Relaxed structures: In2Al2P3As

A uniaxial stress strained In2Al2P3As along [0001]. Positive strain is tensile. The atoms and the rest of the lattice relaxed, so that the only stress is the imposed one.

In2Al2P3As (R3m), relaxed in mBEEF (VASP):
{"group": "R3m", "cell": {"a": 4.047, "c": 39.859}, "sites": [["Al", "3a", 0, 0, 0.2482], ["Al", "3a", 0, 0, 0.7506], ["As", "3a", 0, 0, 0.3094], ["In", "3a", 0, 0, 0.0023], ["In", "3a", 0, 0, 0.4996], ["P", "3a", 0, 0, 0.0664], ["P", "3a", 0, 0, 0.5639], ["P", "3a", 0, 0, 0.8096]]}

In2Al2P3As (R3m), -1% uniaxial strain along [0001], relaxed in r2SCAN (our DFT code):
{"group": "R3m", "cell": {"a": 4.06, "c": 39.5}, "sites": [["Al", "3a", 0, 0, 0.248], ["Al", "3a", 0, 0, 0.7504], ["As", "3a", 0, 0, 0.3094], ["In", "3a", 0, 0, 0.0021], ["In", "3a", 0, 0, 0.4995], ["P", "3a", 0, 0, 0.0665], ["P", "3a", 0, 0, 0.5641], ["P", "3a", 0, 0, 0.8098]]}

In2Al2P3As (R3m), -1% uniaxial strain along [0001], relaxed in PBEsol (our DFT code):
{"group": "R3m", "cell": {"a": 4.05, "c": 39.343}, "sites": [["Al", "3a", 0, 0, 0.2478], ["Al", "3a", 0, 0, 0.7503], ["As", "3a", 0, 0, 0.3095], ["In", "3a", 0, 0, 0.0022], ["In", "3a", 0, 0, 0.4995], ["P", "3a", 0, 0, 0.0666], ["P", "3a", 0, 0, 0.5641], ["P", "3a", 0, 0, 0.8099]]}

In2Al2P3As (R3m), -1% uniaxial strain along [0001], relaxed in mBEEF (VASP):
{"group": "R3m", "cell": {"a": 4.057, "c": 39.461}, "sites": [["Al", "3a", 0, 0, 0.2481], ["Al", "3a", 0, 0, 0.7504], ["As", "3a", 0, 0, 0.3095], ["In", "3a", 0, 0, 0.0021], ["In", "3a", 0, 0, 0.4994], ["P", "3a", 0, 0, 0.0665], ["P", "3a", 0, 0, 0.5641], ["P", "3a", 0, 0, 0.8098]]}

In2Al2P3As (R3m), +1% uniaxial strain along [0001], relaxed in r2SCAN (our DFT code):
{"group": "R3m", "cell": {"a": 4.043, "c": 40.298}, "sites": [["Al", "3a", 0, 0, 0.2493], ["Al", "3a", 0, 0, 0.7517], ["As", "3a", 0, 0, 0.6908], ["In", "3a", 0, 0, 0.5001], ["In", "3a", 0, 0, 0.9976], ["P", "3a", 0, 0, 0.1905], ["P", "3a", 0, 0, 0.4362], ["P", "3a", 0, 0, 0.9338]]}

In2Al2P3As (R3m), +1% uniaxial strain along [0001], relaxed in PBEsol (our DFT code):
{"group": "R3m", "cell": {"a": 4.032, "c": 40.137}, "sites": [["Al", "3a", 0, 0, 0.2482], ["Al", "3a", 0, 0, 0.7507], ["As", "3a", 0, 0, 0.3092], ["In", "3a", 0, 0, 0.0025], ["In", "3a", 0, 0, 0.4998], ["P", "3a", 0, 0, 0.0662], ["P", "3a", 0, 0, 0.5637], ["P", "3a", 0, 0, 0.8096]]}

In2Al2P3As (R3m), +1% uniaxial strain along [0001], relaxed in mBEEF (VASP):
{"group": "R3m", "cell": {"a": 4.04, "c": 40.258}, "sites": [["Al", "3a", 0, 0, 0.2484], ["Al", "3a", 0, 0, 0.7508], ["As", "3a", 0, 0, 0.3093], ["In", "3a", 0, 0, 0.0023], ["In", "3a", 0, 0, 0.4997], ["P", "3a", 0, 0, 0.0662], ["P", "3a", 0, 0, 0.5638], ["P", "3a", 0, 0, 0.8096]]}

In2Al2P3As (R3m), +2% uniaxial strain along [0001], relaxed in r2SCAN (our DFT code):
{"group": "R3m", "cell": {"a": 4.034, "c": 40.697}, "sites": [["Al", "3a", 0, 0, 0.2485], ["Al", "3a", 0, 0, 0.7509], ["As", "3a", 0, 0, 0.3091], ["In", "3a", 0, 0, 0.0025], ["In", "3a", 0, 0, 0.5], ["P", "3a", 0, 0, 0.066], ["P", "3a", 0, 0, 0.5636], ["P", "3a", 0, 0, 0.8094]]}

In2Al2P3As (R3m), +2% uniaxial strain along [0001], relaxed in PBEsol (our DFT code):
{"group": "R3m", "cell": {"a": 4.023, "c": 40.535}, "sites": [["Al", "3a", 0, 0, 0.2483], ["Al", "3a", 0, 0, 0.7508], ["As", "3a", 0, 0, 0.3091], ["In", "3a", 0, 0, 0.0027], ["In", "3a", 0, 0, 0.5], ["P", "3a", 0, 0, 0.066], ["P", "3a", 0, 0, 0.5635], ["P", "3a", 0, 0, 0.8095]]}

In2Al2P3As (R3m), +2% uniaxial strain along [0001], relaxed in mBEEF (VASP):
{"group": "R3m", "cell": {"a": 4.031, "c": 40.657}, "sites": [["Al", "3a", 0, 0, 0.2485], ["Al", "3a", 0, 0, 0.7509], ["As", "3a", 0, 0, 0.3092], ["In", "3a", 0, 0, 0.0025], ["In", "3a", 0, 0, 0.4998], ["P", "3a", 0, 0, 0.066], ["P", "3a", 0, 0, 0.5636], ["P", "3a", 0, 0, 0.8094]]}

In2Al2P3As (R3m), +2% uniaxial strain along [0001], other dimensions held, relaxed in r2SCAN (our DFT code):
{"group": "R3m", "cell": {"a": 4.051, "c": 40.697}, "sites": [["Al", "3a", 0, 0, 0.2491], ["Al", "3a", 0, 0, 0.7516], ["As", "3a", 0, 0, 0.6908], ["In", "3a", 0, 0, 0.5001], ["In", "3a", 0, 0, 0.9976], ["P", "3a", 0, 0, 0.1905], ["P", "3a", 0, 0, 0.4363], ["P", "3a", 0, 0, 0.9339]]}

In2Al2P3As (R3m), +2% uniaxial strain along [0001], other dimensions held, relaxed in PBEsol (our DFT code):
{"group": "R3m", "cell": {"a": 4.041, "c": 40.535}, "sites": [["Al", "3a", 0, 0, 0.2492], ["Al", "3a", 0, 0, 0.7517], ["As", "3a", 0, 0, 0.6908], ["In", "3a", 0, 0, 0.5001], ["In", "3a", 0, 0, 0.9974], ["P", "3a", 0, 0, 0.1904], ["P", "3a", 0, 0, 0.4364], ["P", "3a", 0, 0, 0.9339]]}

In2Al2P3As (R3m), +2% uniaxial strain along [0001], other dimensions held, relaxed in mBEEF (VASP):
{"group": "R3m", "cell": {"a": 4.047, "c": 40.657}, "sites": [["Al", "3a", 0, 0, 0.2491], ["Al", "3a", 0, 0, 0.7515], ["As", "3a", 0, 0, 0.6908], ["In", "3a", 0, 0, 0.5002], ["In", "3a", 0, 0, 0.9976], ["P", "3a", 0, 0, 0.1905], ["P", "3a", 0, 0, 0.4364], ["P", "3a", 0, 0, 0.9339]]}
